Relaxed structures: W2CrSe4Te2

Biaxial strain was applied to W2CrSe4Te2 in the (0001) plane. Positive strain is tensile. Indices refer to the conventional cell of the ordered crystal (P3m1). The atoms and the rest of the lattice relaxed, so that the only stress is the imposed one.

W2CrSe4Te2 (P3m1), relaxed in rev-vdW-DF2 (VASP):
{"group": "P3m1", "cell": {"a": 3.348, "c": 20.653}, "sites": [["Cr", "1a", 0, 0, 0.999], ["Se", "1a", 0, 0, 0.5909], ["Se", "1a", 0, 0, 0.7527], ["Se", "1b", "1/3", "2/3", 0.2757], ["Se", "1b", "1/3", "2/3", 0.4374], ["Te", "1b", "1/3", "2/3", 0.0835], ["Te", "1b", "1/3", "2/3", 0.9145], ["W", "1a", 0, 0, 0.3566], ["W", "1b", "1/3", "2/3", 0.6718]]}

W2CrSe4Te2 (P3m1), -0.75% biaxial strain in the (0001) plane, relaxed in r2SCAN+rVV10 (VASP):
{"group": "P3m1", "cell": {"a": 3.326, "c": 20.85}, "sites": [["Cr", "1a", 0, 0, 0.9996], ["Se", "1a", 0, 0, 0.5918], ["Se", "1a", 0, 0, 0.7511], ["Se", "1b", "1/3", "2/3", 0.2767], ["Se", "1b", "1/3", "2/3", 0.436], ["Te", "1b", "1/3", "2/3", 0.0829], ["Te", "1b", "1/3", "2/3", 0.9164], ["W", "1a", 0, 0, 0.3563], ["W", "1b", "1/3", "2/3", 0.6714]]}

W2CrSe4Te2 (P3m1), -0.75% biaxial strain in the (0001) plane, relaxed in rev-vdW-DF2 (VASP):
{"group": "P3m1", "cell": {"a": 3.323, "c": 20.713}, "sites": [["Cr", "1a", 0, 0, 0.9992], ["Se", "1a", 0, 0, 0.5907], ["Se", "1a", 0, 0, 0.7529], ["Se", "1b", "1/3", "2/3", 0.2754], ["Se", "1b", "1/3", "2/3", 0.4376], ["Te", "1b", "1/3", "2/3", 0.0838], ["Te", "1b", "1/3", "2/3", 0.9145], ["W", "1a", 0, 0, 0.3565], ["W", "1b", "1/3", "2/3", 0.6717]]}

W2CrSe4Te2 (P3m1), +0.75% biaxial strain in the (0001) plane, relaxed in r2SCAN+rVV10 (VASP):
{"group": "P3m1", "cell": {"a": 3.376, "c": 20.726}, "sites": [["Cr", "1a", 0, 0, 0.9993], ["Se", "1a", 0, 0, 0.5922], ["Se", "1a", 0, 0, 0.7508], ["Se", "1b", "1/3", "2/3", 0.2774], ["Se", "1b", "1/3", "2/3", 0.4359], ["Te", "1b", "1/3", "2/3", 0.0822], ["Te", "1b", "1/3", "2/3", 0.9164], ["W", "1a", 0, 0, 0.3566], ["W", "1b", "1/3", "2/3", 0.6715]]}

W2CrSe4Te2 (P3m1), +0.75% biaxial strain in the (0001) plane, relaxed in rev-vdW-DF2 (VASP):
{"group": "P3m1", "cell": {"a": 3.373, "c": 20.589}, "sites": [["Cr", "1a", 0, 0, 0.9989], ["Se", "1a", 0, 0, 0.5911], ["Se", "1a", 0, 0, 0.7526], ["Se", "1b", "1/3", "2/3", 0.276], ["Se", "1b", "1/3", "2/3", 0.4374], ["Te", "1b", "1/3", "2/3", 0.0832], ["Te", "1b", "1/3", "2/3", 0.9145], ["W", "1a", 0, 0, 0.3567], ["W", "1b", "1/3", "2/3", 0.6718]]}

W2CrSe4Te2 (P3m1), +1.5% biaxial strain in the (0001) plane, relaxed in r2SCAN+rVV10 (VASP):
{"group": "P3m1", "cell": {"a": 3.402, "c": 20.661}, "sites": [["Cr", "1a", 0, 0, 0.9992], ["Se", "1a", 0, 0, 0.5924], ["Se", "1a", 0, 0, 0.7506], ["Se", "1b", "1/3", "2/3", 0.2776], ["Se", "1b", "1/3", "2/3", 0.4358], ["Te", "1b", "1/3", "2/3", 0.0819], ["Te", "1b", "1/3", "2/3", 0.9164], ["W", "1a", 0, 0, 0.3567], ["W", "1b", "1/3", "2/3", 0.6715]]}

W2CrSe4Te2 (P3m1), +1.5% biaxial strain in the (0001) plane, relaxed in rev-vdW-DF2 (VASP):
{"group": "P3m1", "cell": {"a": 3.399, "c": 20.515}, "sites": [["Cr", "1a", 0, 0, 0.9987], ["Se", "1a", 0, 0, 0.5913], ["Se", "1a", 0, 0, 0.7525], ["Se", "1b", "1/3", "2/3", 0.2762], ["Se", "1b", "1/3", "2/3", 0.4373], ["Te", "1b", "1/3", "2/3", 0.083], ["Te", "1b", "1/3", "2/3", 0.9145], ["W", "1a", 0, 0, 0.3568], ["W", "1b", "1/3", "2/3", 0.6719]]}

W2CrSe4Te2 (P3m1), +1.5% biaxial strain in the (0001) plane, other dimensions held, relaxed in r2SCAN+rVV10 (VASP):
{"group": "P3m1", "cell": {"a": 3.402, "c": 20.807}, "sites": [["Cr", "1a", 0, 0, 0.9988], ["Se", "1a", 0, 0, 0.5929], ["Se", "1a", 0, 0, 0.7501], ["Se", "1b", "1/3", "2/3", 0.2785], ["Se", "1b", "1/3", "2/3", 0.4357], ["Te", "1b", "1/3", "2/3", 0.0811], ["Te", "1b", "1/3", "2/3", 0.9166], ["W", "1a", 0, 0, 0.3571], ["W", "1b", "1/3", "2/3", 0.6715]]}

W2CrSe4Te2 (P3m1), +1.5% biaxial strain in the (0001) plane, other dimensions held, relaxed in rev-vdW-DF2 (VASP):
{"group": "P3m1", "cell": {"a": 3.399, "c": 20.653}, "sites": [["Cr", "1a", 0, 0, 0.9985], ["Se", "1a", 0, 0, 0.5918], ["Se", "1a", 0, 0, 0.752], ["Se", "1b", "1/3", "2/3", 0.277], ["Se", "1b", "1/3", "2/3", 0.4371], ["Te", "1b", "1/3", "2/3", 0.0822], ["Te", "1b", "1/3", "2/3", 0.9147], ["W", "1a", 0, 0, 0.3571], ["W", "1b", "1/3", "2/3", 0.6718]]}
